Relaxed structures: In3P2As

A uniaxial stress strained In3P2As along [001]. Positive strain is tensile. Indices refer to the conventional cell of the ordered crystal (Cc). On the cubic axes of the simpler crystal in which P and As aren't told apart, [001] is of the type <211>. The atoms and the rest of the lattice relaxed, so that the only stress is the imposed one.

In3P2As (Cc), -1% uniaxial strain along [001], relaxed in PBEsol (Quantum ESPRESSO):
{"group": "Cc", "cell": {"a": 7.27, "b": 12.658, "c": 7.203, "beta": 108.96}, "sites": [["As", "4a", 0.2089, 0.4159, 0.3766], ["In", "4a", 0.0779, 0.4119, 0.9936], ["In", "4a", 0.0801, 0.2456, 0.5016], ["In", "4a", 0.0907, 0.083, 0.0026], ["P", "4a", 0.2084, 0.083, 0.3756], ["P", "4a", 0.2091, 0.2482, 0.8751]]}

In3P2As (Cc), -0.5% uniaxial strain along [001], relaxed in PBEsol (Quantum ESPRESSO):
{"group": "Cc", "cell": {"a": 7.274, "b": 12.633, "c": 7.239, "beta": 109.2}, "sites": [["As", "4a", 0.2087, 0.4158, 0.3761], ["In", "4a", 0.078, 0.412, 0.9939], ["In", "4a", 0.0803, 0.2456, 0.502], ["In", "4a", 0.0909, 0.083, 0.003], ["P", "4a", 0.2082, 0.083, 0.3752], ["P", "4a", 0.2089, 0.2482, 0.8748]]}

In3P2As (Cc), +0.5% uniaxial strain along [001], relaxed in PBEsol (Quantum ESPRESSO):
{"group": "Cc", "cell": {"a": 7.281, "b": 12.586, "c": 7.312, "beta": 109.67}, "sites": [["As", "4a", 0.2918, 0.0842, 0.1248], ["In", "4a", 0.4087, 0.417, 0.4963], ["In", "4a", 0.4192, 0.2544, 0.9972], ["In", "4a", 0.4216, 0.088, 0.5055], ["P", "4a", 0.2915, 0.2518, 0.6258], ["P", "4a", 0.2923, 0.417, 0.1255]]}

In3P2As (Cc), +1% uniaxial strain along [001], relaxed in PBEsol (Quantum ESPRESSO):
{"group": "Cc", "cell": {"a": 7.284, "b": 12.563, "c": 7.348, "beta": 109.9}, "sites": [["As", "4a", 0.292, 0.0842, 0.1252], ["In", "4a", 0.4085, 0.417, 0.496], ["In", "4a", 0.4189, 0.2544, 0.9968], ["In", "4a", 0.4214, 0.088, 0.5052], ["P", "4a", 0.2917, 0.2519, 0.6261], ["P", "4a", 0.2925, 0.417, 0.1258]]}

In3P2As (Cc), +1% uniaxial strain along [001], other dimensions held, relaxed in PBEsol (Quantum ESPRESSO):
{"group": "Cc", "cell": {"a": 7.286, "b": 12.609, "c": 7.348, "beta": 109.62}, "sites": [["As", "4a", 0.292, 0.0842, 0.1252], ["In", "4a", 0.4086, 0.417, 0.496], ["In", "4a", 0.4189, 0.2544, 0.9968], ["In", "4a", 0.4214, 0.088, 0.5052], ["P", "4a", 0.2916, 0.2518, 0.626], ["P", "4a", 0.2925, 0.417, 0.1258]]}
